Monoclinic In2AlGa5B2P10 from first principles

This crystal was built from InGa3BP5 (R3m; itself made from GaP by substitution) by replacing 16.7% of the Ga by Al in an ordered pattern.

PBEsol: plane-wave DFT (VASP), gave the structure
HSE06: hybrid DFT (VASP), at the PBEsol geometry
PET-OMat-S: machine-learned potential, relaxed for itself

Computing times, on virtual CPUs of a shared Intel Xeon server
Method | k-points | One run
PBEsol (VASP) | 5×3×5 | 3.1 min on 6 CPUs
r2SCAN (VASP) | 5×3×5 | 5.6 min on 8 CPUs
HSE06 (VASP) | 3×2×3 | 12 min on 16 CPUs
PET-OMat-S | n/a | under 1 s on 1 CPU
One run is the wall time to compute the 20-atom cell from scratch, at fixed geometry with those k-points, plus any analysis of its bands, orbitals and charges, which differs between methods.

The formation energy's elemental references include orthorhombic P.

The crystal is monoclinic (Cm). Its primitive cell in extended XYZ format, in Å:
20
Lattice="-0.454 3.2517 -1.8956 -0.4579 3.2403 5.6681 15.3398 3.2421 -1.9037" pbc="T T T"
B 2.382 5.849 1.88
B 2.84 2.605 -0.003
P 2.109 3.608 -1.898
P 2.101 3.601 1.883
P 4.314 6.118 1.879
P 4.771 2.874 -0.003
P 7.577 5.467 3.773
P 7.581 5.472 -0.012
P 11.313 4.891 -1.903
P 11.304 4.883 1.878
P 14.597 4.241 -0.012
P 14.137 7.482 1.867
Al -0.234 3.28 -1.9
Ga -0.229 3.276 1.883
Ga 5.276 5.146 3.773
Ga 5.282 5.152 -0.011
Ga 12.274 3.918 -0.01
Ga 11.813 7.161 1.872
In 8.819 4.542 -1.902
In 8.811 4.537 1.881

Al has 4 P at 2.34 to 2.37 Å; In has 4 P at 2.44 to 2.52 Å; Ga has 4 P at 2.32 to 2.35 Å.

At 0 K, PET-OMat-S finds no imaginary vibration at the zone centre.

Method | Band gap (eV) | Formation energy (eV/atom) | Volume per atom (Å³) | Bulk modulus (GPa)
PBEsol | 0.14 | −0.182 | 19.40 | n/a
HSE06 | 0.89 | n/a | n/a | n/a
PET-OMat-S | n/a | −0.201 | 20.02 | 78

The PBEsol gap is so narrow that the bands may be crossed or inverted.